Relaxed structures: K2CuAgHf2S6

In K2CuAgHf2S6, every S atom was replaced by O, Se or Te. Each began in the structure of K2CuAgHf2S6, and the atoms and the lattice relaxed within its symmetry.

K2CuAgHf2S6 (Amm2), relaxed in r2SCAN (VASP):
{"group": "Amm2", "cell": {"a": 9.902, "b": 3.757, "c": 14.196}, "sites": [["Ag", "2b", 0.5, 0, 0.5509], ["Cu", "2a", 0, 0, 0.4598], ["Hf", "4c", 0.2467, 0, 0.9982], ["K", "2a", 0, 0, 0.743], ["K", "2b", 0.5, 0, 0.2573], ["S", "2a", 0, 0, 0.0557], ["S", "2b", 0.5, 0, 0.9332], ["S", "4c", 0.1994, 0, 0.3796], ["S", "4c", 0.2786, 0, 0.6222]]}

K2CuAgHf2S6 (Amm2), relaxed in rev-vdW-DF2 (VASP):
{"group": "Amm2", "cell": {"a": 9.861, "b": 3.743, "c": 14.021}, "sites": [["Ag", "2b", 0.5, 0, 0.5496], ["Cu", "2a", 0, 0, 0.46], ["Hf", "4c", 0.2474, 0, 0.9984], ["K", "2a", 0, 0, 0.7445], ["K", "2b", 0.5, 0, 0.2553], ["S", "2a", 0, 0, 0.0587], ["S", "2b", 0.5, 0, 0.9304], ["S", "4c", 0.2004, 0, 0.3772], ["S", "4c", 0.2789, 0, 0.6252]]}

K2CuAgHf2O6 (Amm2), relaxed in PBEsol (GPAW):
{"group": "Amm2", "cell": {"a": 8.28, "b": 3.284, "c": 14.008}, "sites": [["Ag", "2b", 0.5, 0, 0.6176], ["Cu", "2a", 0, 0, 0.3983], ["Hf", "4c", 0.2471, 0, 0.997], ["K", "2a", 0, 0, 0.6881], ["K", "2b", 0.5, 0, 0.32], ["O", "2a", 0, 0, 0.0258], ["O", "2b", 0.5, 0, 0.9682], ["O", "4c", 0.2251, 0, 0.4001], ["O", "4c", 0.2575, 0, 0.594]]}

K2CuAgHf2O6 (Amm2), relaxed in rev-vdW-DF2 (VASP):
{"group": "Amm2", "cell": {"a": 8.28, "b": 3.288, "c": 14.143}, "sites": [["Ag", "2b", 0.5, 0, 0.6222], ["Cu", "2a", 0, 0, 0.3922], ["Hf", "4c", 0.2465, 0, 0.9972], ["K", "2a", 0, 0, 0.6876], ["K", "2b", 0.5, 0, 0.3212], ["O", "2a", 0, 0, 0.0246], ["O", "2b", 0.5, 0, 0.9707], ["O", "4c", 0.2243, 0, 0.4009], ["O", "4c", 0.2573, 0, 0.5926]]}

K2CuAgHf2Se6 (Amm2), relaxed in PBEsol (GPAW):
{"group": "Amm2", "cell": {"a": 10.167, "b": 3.862, "c": 14.599}, "sites": [["Ag", "2b", 0.5, 0, 0.5427], ["Cu", "2a", 0, 0, 0.4646], ["Hf", "4c", 0.2485, 0, 0.999], ["K", "2a", 0, 0, 0.7504], ["K", "2b", 0.5, 0, 0.2476], ["Se", "2a", 0, 0, 0.0648], ["Se", "2b", 0.5, 0, 0.9253], ["Se", "4c", 0.199, 0, 0.3763], ["Se", "4c", 0.2828, 0, 0.6271]]}

K2CuAgHf2Se6 (Amm2), relaxed in rev-vdW-DF2 (VASP):
{"group": "Amm2", "cell": {"a": 10.262, "b": 3.89, "c": 14.541}, "sites": [["Ag", "2b", 0.5, 0, 0.5451], ["Cu", "2a", 0, 0, 0.4625], ["Hf", "4c", 0.2483, 0, 0.999], ["K", "2a", 0, 0, 0.7499], ["K", "2b", 0.5, 0, 0.2482], ["Se", "2a", 0, 0, 0.0644], ["Se", "2b", 0.5, 0, 0.9255], ["Se", "4c", 0.2007, 0, 0.3747], ["Se", "4c", 0.2813, 0, 0.6285]]}

K2CuAgHf2Te6 (Amm2), relaxed in PBEsol (GPAW):
{"group": "Amm2", "cell": {"a": 10.84, "b": 4.081, "c": 15.54}, "sites": [["Ag", "2b", 0.5, 0, 0.5402], ["Cu", "2a", 0, 0, 0.4658], ["Hf", "4c", 0.2502, 0, 0.9995], ["K", "2a", 0, 0, 0.755], ["K", "2b", 0.5, 0, 0.2409], ["Te", "2a", 0, 0, 0.0678], ["Te", "2b", 0.5, 0, 0.9234], ["Te", "4c", 0.1979, 0, 0.3739], ["Te", "4c", 0.2867, 0, 0.63]]}

K2CuAgHf2Te6 (Amm2), relaxed in rev-vdW-DF2 (VASP):
{"group": "Amm2", "cell": {"a": 10.966, "b": 4.125, "c": 15.463}, "sites": [["Ag", "2b", 0.5, 0, 0.5422], ["Cu", "2a", 0, 0, 0.4638], ["Hf", "4c", 0.2501, 0, 0.9995], ["K", "2a", 0, 0, 0.7548], ["K", "2b", 0.5, 0, 0.2413], ["Te", "2a", 0, 0, 0.0677], ["Te", "2b", 0.5, 0, 0.9232], ["Te", "4c", 0.1996, 0, 0.3722], ["Te", "4c", 0.2854, 0, 0.6318]]}

K2CuAgHf2Se6 (Amm2), held on the lattice of K2CuAgHf2S6, relaxed in r2SCAN (VASP):
{"group": "Amm2", "cell": {"a": 9.901, "b": 3.757, "c": 14.196}, "sites": [["Ag", "2b", 0.5, 0, 0.5463], ["Cu", "2a", 0, 0, 0.4608], ["Hf", "4c", 0.2486, 0, 0.9991], ["K", "2a", 0, 0, 0.7496], ["K", "2b", 0.5, 0, 0.2479], ["Se", "2a", 0, 0, 0.0663], ["Se", "2b", 0.5, 0, 0.9227], ["Se", "4c", 0.2013, 0, 0.3707], ["Se", "4c", 0.281, 0, 0.6334]]}

K2CuAgHf2Se6 (Amm2), held on the lattice of K2CuAgHf2S6, relaxed in PBEsol (GPAW):
{"group": "Amm2", "cell": {"a": 9.789, "b": 3.723, "c": 14.07}, "sites": [["Ag", "2b", 0.5, 0, 0.5439], ["Cu", "2a", 0, 0, 0.4624], ["Hf", "4c", 0.2492, 0, 0.9992], ["K", "2a", 0, 0, 0.7512], ["K", "2b", 0.5, 0, 0.2462], ["Se", "2a", 0, 0, 0.0695], ["Se", "2b", 0.5, 0, 0.9198], ["Se", "4c", 0.2013, 0, 0.369], ["Se", "4c", 0.2819, 0, 0.6352]]}

K2CuAgHf2Se6 (Amm2), held on the lattice of K2CuAgHf2S6, relaxed in rev-vdW-DF2 (VASP):
{"group": "Amm2", "cell": {"a": 9.861, "b": 3.743, "c": 14.02}, "sites": [["Ag", "2b", 0.5, 0, 0.5456], ["Cu", "2a", 0, 0, 0.4608], ["Hf", "4c", 0.2491, 0, 0.9993], ["K", "2a", 0, 0, 0.7512], ["K", "2b", 0.5, 0, 0.2462], ["Se", "2a", 0, 0, 0.0694], ["Se", "2b", 0.5, 0, 0.9197], ["Se", "4c", 0.2027, 0, 0.3678], ["Se", "4c", 0.2808, 0, 0.6366]]}
